Crystal record: Cr3CoAl4 (P4/mmm)

Cr3CoAl4 was modelled from Mn3FeAl4 (P4/mmm) by replacing Mn by Cr, then replacing Fe by Co.

How was it computed?
The geometry is from r2SCAN (VASP, 500 eV cutoff) under symmetry constraints. Values from PBEsol (VASP) and the machine-learned potential PET-OMat-S follow a separate relaxation.

Computing times, on virtual CPUs of a shared Intel Xeon server
Method | k-points | One run
r2SCAN (VASP) | 13×13×3 | not given
PBEsol (VASP) | 13×13×3 | not given
PET-OMat-S | n/a | under 1 s on 1 CPU
PBEsol+DMFT (w2dynamics) | 14×14×4 | 14 min on 8 CPUs
One run is the wall time to compute the 8-atom cell from scratch, at fixed geometry with those k-points, plus any analysis of its bands, orbitals and charges, which differs between methods. DMFT's k-points and times are for primitive cells, which can have fewer atoms, and one run covers its bands and all the iterations of its loop.

r2SCAN tends to overstate a metal's moments. Optical values are for the mean permittivity over polarisations, from direct transitions, broadened by 0.1 eV or more, and lack excitons, local fields and phonons. They have a k-mesh of their own (20×20×4), which can leave them a few per cent off. Free electrons have Gaussian fillings of 0.2 eV here, and an assumed damping of 0.1 eV. In tests on known metals, the reflectance of orange or red light was typically 5 points off, but up to 30 in coloured ones such as copper and gold. The spins were started parallel, and another order may lie lower.

Where are the atoms?
The crystal is tetragonal (P4/mmm). Its primitive cell in JSON:
{"lattice_angstrom": [[0.0, 2.1117, -2.1117], [0.0, 2.1117, 2.1117], [11.9249, 0.0, 0.0]], "species": ["Al", "Al", "Al", "Al", "Cr", "Cr", "Cr", "Co"], "fractional": [[0.5, 0.5, 0.1298], [0.5, 0.5, 0.8702], [0.5, 0.5, 0.3875], [0.5, 0.5, 0.6125], [0.0, 0.0, 0.0], [0.0, 0.0, 0.2572], [0.0, 0.0, 0.7428], [0.0, 0.0, 0.5]]}

What is known of its stability?
At 0 K, PET-OMat-S finds no imaginary vibration in a supercell of 32 atoms.

What does the calculation predict?
Property | Method and value
Formation energy (eV/atom) | r2SCAN gives −0.222, PBEsol gives −0.111, PET-OMat-S gives −0.145
Spin moment per atom (μB) | r2SCAN gives 1.15, PBEsol gives 0.95
Volume per atom (Å³) | r2SCAN gives 13.29, PBEsol gives 12.95, PET-OMat-S gives 13.31
Reflectance at 589 nm (%) | r2SCAN gives 47.4, PBEsol gives 53.8

It has no band gap in r2SCAN, and the states at the Fermi level are mainly Cr d and Co d. Dynamical mean-field theory (PBEsol+DMFT in w2dynamics; U = 7.3 eV and J = 0.88 eV on Co d; U = 4.5 eV and J = 0.7 eV on Cr d) describes the paramagnet at 600 K. Such results depend on U and J. The paramagnet is a bad metal, in which d electrons of Cr scatter too strongly to form quasiparticles, so it has no mass enhancement. It has unscreened d moments of up to 2.8 μB.